Computed properties of CaAu2In2 (I4/mmm)

CaAu2In2 was built from LaAu2In2 (I4/mmm) by replacing La by Ca.

Method
The geometry is from r2SCAN (our DFT code, 500 eV cutoff) under symmetry constraints. Values from PBEsol (our DFT code) follow a separate relaxation.

Computing times, on virtual CPUs of a shared AMD EPYC server
Method | k-points | One run
r2SCAN (our DFT code) | 8×8×8 | 38 s on 1 CPU
PBEsol (our DFT code) | 8×8×8 | 24 s on 1 CPU
MS2 (VASP) | 8×8×8 | not given
HSE06 (our DFT code) | 7×7×7 | 54 s on 4 CPUs
HSE12 (our DFT code) | 7×7×7 | 58 s on 4 CPUs
One run is the wall time to compute the 5-atom cell from scratch, at fixed geometry with those k-points, plus any analysis of its bands, orbitals and charges, which differs between methods.

The plasma energy is the unscreened one, from the bands' slopes on the Fermi surface, which was sampled on a fine grid of its own, and not on the k-mesh. It is not the plasmon's energy, which is shifted by transitions between bands. Among metals that have been measured, Drude fits to optical data mostly come within 10% of such values for simple and noble metals. They are up to about 40% lower for transition metals and their compounds, and lower still for strongly correlated ones. The mean over directions is a root mean square. Spin-orbit coupling can matter with Au: in tests on metals with 5d elements, it lowered the plasma energy by 5% typically and 17% at most. The product ρλ of resistivity and mean free path follows from the Fermi surface alone, which was sampled on a fine grid of its own, and not on the k-mesh. It assumes one mean free path λ for all electrons, and gives neither ρ nor λ by itself. The smaller it is, the less resistivity a thin film's or wire's surfaces add. As a guide to real films it is rough: among metals that have been measured, fits to resistivity against thickness match it for some, and are larger for most, at times tenfold. The mean over directions is a harmonic one. Spin-orbit coupling can matter with Au: in tests on W and Pt, it raised ρλ by 10 to 25%.

Structure
data_CaAu2In2
_symmetry_space_group_name_H-M 'I4/mmm'
_symmetry_Int_Tables_number 139
_cell_length_a 4.35
_cell_length_b 4.35
_cell_length_c 12.519
_cell_angle_alpha 90
_cell_angle_beta 90
_cell_angle_gamma 90
loop_
_atom_site_label
_atom_site_fract_x
_atom_site_fract_y
_atom_site_fract_z
In1 0 0.5 0.25
Ca1 0 0 0
Au1 0 0 0.393

Properties
Property | r2SCAN | PBEsol
Formation energy (eV/atom) | −0.556 | −0.490
Volume per atom (Å³) | 23.69 | 23.17
Drude plasma energy (mean over directions), in eV | 6.61 | 6.58
Resistivity times mean free path, ρλ (mean over directions), in 10⁻¹⁶ Ω m² | 10.8 | 10.5

It has no band gap in r2SCAN. It has none in HSE06 or HSE12 either.

Stability
At 0 K, the machine-learned potential PET-OMat-S finds it unstable against strain.